Relaxed structures: PtCoO2

In PtCoO2, one Pt atom in 7 was replaced by Mn or Te. All runs used one cell of 28 atoms, in which the atoms and the lattice relaxed.

Mn substituting for Pt in PtCoO2 (R-3m), 1 in 7, spin-polarized, relaxed in r2SCAN (VASP):
{"group": "R-3", "cell": {"a": 7.474, "c": 17.84}, "sites": [["Co", "3b", 0, 0, 0.5], ["Co", "18f", 0.0477, 0.2377, 0.1668], ["Mn", "3a", 0, 0, 0], ["O", "6c", 0, 0, 0.111], ["O", "18f", 0.047, 0.2388, 0.5543], ["O", "18f", 0.0477, 0.2391, 0.7789], ["Pt", "18f", 0.0464, 0.2417, 0.6666]]}

Mn substituting for Pt in PtCoO2 (R-3m), 1 in 7, spin-polarized, relaxed in PBEsol (VASP):
{"group": "R-3", "cell": {"a": 7.424, "c": 17.693}, "sites": [["Co", "3a", 0, 0, 0], ["Co", "18f", 0.0478, 0.8102, 0.6665], ["Mn", "3b", 0, 0, 0.5], ["O", "6c", 0, 0, 0.3908], ["O", "18f", 0.0464, 0.8076, 0.0544], ["O", "18f", 0.0479, 0.8091, 0.2791], ["Pt", "18f", 0.0472, 0.8052, 0.1667]]}

Te substituting for Pt in PtCoO2 (R-3m), 1 in 7, relaxed in r2SCAN (VASP):
{"group": "R-3", "cell": {"a": 7.523, "c": 18.03}, "sites": [["Co", "3b", 0, 0, 0.5], ["Co", "18f", 0.0477, 0.2396, 0.1682], ["O", "6c", 0, 0, 0.1169], ["O", "18f", 0.0471, 0.2386, 0.7786], ["O", "18f", 0.0485, 0.2377, 0.554], ["Pt", "18f", 0.046, 0.2365, 0.6664], ["Te", "3a", 0, 0, 0]]}

Te substituting for Pt in PtCoO2 (R-3m), 1 in 7, relaxed in PBEsol (VASP):
{"group": "R-3", "cell": {"a": 7.48, "c": 17.929}, "sites": [["Co", "3a", 0, 0, 0], ["Co", "18f", 0.0476, 0.808, 0.6682], ["O", "6c", 0, 0, 0.3825], ["O", "18f", 0.047, 0.8084, 0.2786], ["O", "18f", 0.0484, 0.8109, 0.0539], ["Pt", "18f", 0.0459, 0.8094, 0.1664], ["Te", "3b", 0, 0, 0.5]]}
